Relaxed structures: In5N2P3

Films of In5N2P3 with (11-20) faces were cut to different thicknesses. Each has the bulk's composition, and bare surfaces. Indices refer to the conventional cell of the ordered crystal (R3m). The in-plane lattice was held at the bulk's, and all atoms relaxed.

In5N2P3 (R3m), relaxed in PBEsol:
{"group": "R3m", "cell": {"a": 3.892, "c": 48.456}, "sites": [["In", "3a", 0, 0, 0.0006], ["In", "3a", 0, 0, 0.2039], ["In", "3a", 0, 0, 0.4072], ["In", "3a", 0, 0, 0.5934], ["In", "3a", 0, 0, 0.7969], ["N", "3a", 0, 0, 0.2486], ["N", "3a", 0, 0, 0.4518], ["P", "3a", 0, 0, 0.0524], ["P", "3a", 0, 0, 0.646], ["P", "3a", 0, 0, 0.8493]]}

The (11-20) surface of In5N2P3 (R3m), 3.9 Å film, relaxed in r2SCAN:
20
Lattice="16.3357 -0.0087 0 -0.9339 6.7135 0 0 0 14.9459" pbc="T T F"
P 13.568 2.667 6.006
P 6.887 4.222 6.076
P 0.142 5.753 6.089
N 10.785 0.043 7.021
N 4.043 1.603 7.019
In 15.724 3.508 6.996
In 9.068 4.845 7.148
In 2.332 6.403 7.137
In 12.756 0.629 7.237
In 6.022 2.17 7.219
In 12.289 3.986 7.708
In 5.555 5.526 7.727
In 9.535 1.488 7.798
In 2.799 3.046 7.809
In 16.191 0.152 7.95
N 10.318 3.4 7.925
N 3.576 4.96 7.926
P 7.354 0.866 8.87
P 0.609 2.396 8.857
P 13.101 6.024 8.94

The (11-20) surface of In5N2P3 (R3m), 3.9 Å film, relaxed in PBEsol:
20
Lattice="16.3076 0.0001 0 -0.9287 6.6761 0 0 0 14.9459" pbc="T T F"
P 13.552 2.661 6.005
P 6.88 4.198 6.07
P 0.155 5.703 6.078
N 10.763 0.06 6.994
N 4.035 1.603 6.992
In 15.696 3.491 7.025
In 2.327 6.371 7.146
In 12.734 0.636 7.247
In 6.013 2.16 7.23
In 9.049 4.829 7.154
In 12.269 3.974 7.699
In 5.549 5.498 7.716
In 9.514 1.491 7.792
In 2.791 3.033 7.8
In 16.161 0.153 7.921
N 10.298 3.398 7.952
N 3.571 4.941 7.954
P 7.344 0.86 8.876
P 0.619 2.365 8.868
P 13.087 5.999 8.941

The (11-20) surface of In5N2P3 (R3m), 5.8 Å film, relaxed in r2SCAN:
30
Lattice="16.3357 -0.0087 0 -0.9339 6.7135 0 0 0 16.8917" pbc="T T F"
P 13.204 3.057 6.086
P 6.727 4.445 6.114
P 0.202 5.814 6.096
In 15.633 3.522 6.624
In 12.656 0.697 6.683
In 5.993 2.136 6.681
N 10.672 0.114 6.768
N 4.005 1.551 6.769
In 9.123 4.829 6.895
In 2.565 6.232 6.89
P 7.351 0.911 8.446
In 9.848 1.284 8.446
P 0.62 2.339 8.446
In 3.169 2.711 8.446
N 10.119 3.539 8.446
In 12.311 3.795 8.446
N 3.547 4.943 8.446
In 5.74 5.187 8.446
P 13.124 6.204 8.446
In -0.678 6.545 8.446
In 9.123 4.829 9.997
In 2.565 6.232 10.001
N 10.672 0.114 10.124
N 4.005 1.551 10.122
In 12.656 0.697 10.209
In 5.993 2.136 10.211
In 15.633 3.522 10.268
P 13.204 3.057 10.806
P 6.727 4.445 10.778
P 0.202 5.814 10.796

The (11-20) surface of In5N2P3 (R3m), 5.8 Å film, relaxed in PBEsol:
30
Lattice="16.3076 0.0001 0 -0.9287 6.6761 0 0 0 16.8917" pbc="T T F"
P 13.179 3.06 6.09
P 6.714 4.434 6.116
P 0.203 5.786 6.096
In 15.602 3.513 6.648
In 12.641 0.706 6.704
In 5.985 2.13 6.701
N 10.653 0.127 6.755
N 3.994 1.551 6.756
In 9.103 4.81 6.907
In 2.559 6.197 6.902
P 7.346 0.9 8.446
In 9.837 1.279 8.446
P 0.625 2.314 8.446
In 3.167 2.691 8.446
N 10.104 3.519 8.446
In 12.294 3.77 8.446
N 3.545 4.909 8.446
In 5.736 5.147 8.446
P 13.118 6.169 8.446
In -0.659 6.488 8.446
In 9.103 4.81 9.984
In 2.559 6.197 9.989
N 10.653 0.127 10.137
N 3.994 1.551 10.136
In 12.641 0.706 10.188
In 5.985 2.13 10.191
In 15.602 3.513 10.244
P 13.179 3.06 10.802
P 6.714 4.434 10.775
P 0.203 5.786 10.796

The (11-20) surface of In5N2P3 (R3m), 7.8 Å film, relaxed in r2SCAN:
40
Lattice="16.3357 -0.0087 0 -0.9339 6.7135 0 0 0 18.8376" pbc="T T F"
P 13.25 3.022 5.948
P 6.738 4.435 6.025
P 0.174 5.839 6.02
In 15.639 3.556 6.652
In 12.608 0.747 6.756
In 6.032 2.174 6.795
N 10.642 0.106 6.954
N 4.061 1.532 6.952
In 9.033 4.828 7.067
In 2.45 6.254 7.051
In 12.298 3.838 8.214
In 5.648 5.264 8.229
In -0.84 6.634 8.243
P 0.652 2.374 8.419
N 10.145 3.562 8.449
P 7.32 0.938 8.539
In 9.842 1.324 8.502
In 3.196 2.753 8.463
N 3.496 4.988 8.47
P 13 6.241 8.489
P 13.467 2.885 10.348
P 6.853 4.295 10.298
In 9.375 4.68 10.336
N 10.612 0.205 10.388
N 3.963 1.631 10.367
P 0.185 5.731 10.419
In 2.729 6.109 10.375
In 12.765 0.481 10.624
In 6.115 1.907 10.608
In -0.373 3.277 10.595
In 9.5 1.471 11.771
In 2.917 2.897 11.786
N 10.175 3.463 11.884
N 3.594 4.888 11.886
In 5.565 5.531 12.042
In 12.141 4.104 12.081
In 16.106 0.2 12.186
P 7.204 1.079 12.813
P 0.641 2.483 12.817
P 12.783 6.379 12.89

The (11-20) surface of In5N2P3 (R3m), 7.8 Å film, relaxed in PBEsol:
40
Lattice="16.3076 0.0001 0 -0.9287 6.6761 0 0 0 18.8376" pbc="T T F"
P 13.235 3.019 5.951
P 6.727 4.42 6.028
P 0.172 5.809 6.024
In 15.611 3.545 6.684
In 12.589 0.758 6.787
In 6.027 2.17 6.827
N 10.617 0.122 6.946
N 4.052 1.531 6.945
In 9.008 4.81 7.088
In 2.438 6.222 7.069
In 12.28 3.822 8.209
In 5.639 5.235 8.226
In -0.834 6.584 8.247
P 0.659 2.352 8.429
In 9.831 1.321 8.511
In 3.195 2.734 8.472
N 10.133 3.545 8.452
N 3.492 4.957 8.473
P 12.985 6.213 8.507
P 7.315 0.932 8.558
P 13.449 2.875 10.331
P 6.851 4.27 10.279
In 9.367 4.659 10.326
N 10.597 0.207 10.386
N 3.957 1.619 10.364
P 0.195 5.69 10.409
In 2.731 6.072 10.366
In 12.745 0.484 10.628
In 6.103 1.896 10.611
In -0.37 3.246 10.591
In 9.472 1.472 11.75
In 2.902 2.884 11.769
N 10.153 3.46 11.891
N 3.587 4.869 11.893
In 5.563 5.509 12.01
In 12.125 4.097 12.051
In 16.075 0.207 12.154
P 7.192 1.082 12.81
P 0.637 2.471 12.813
P 12.77 6.357 12.887
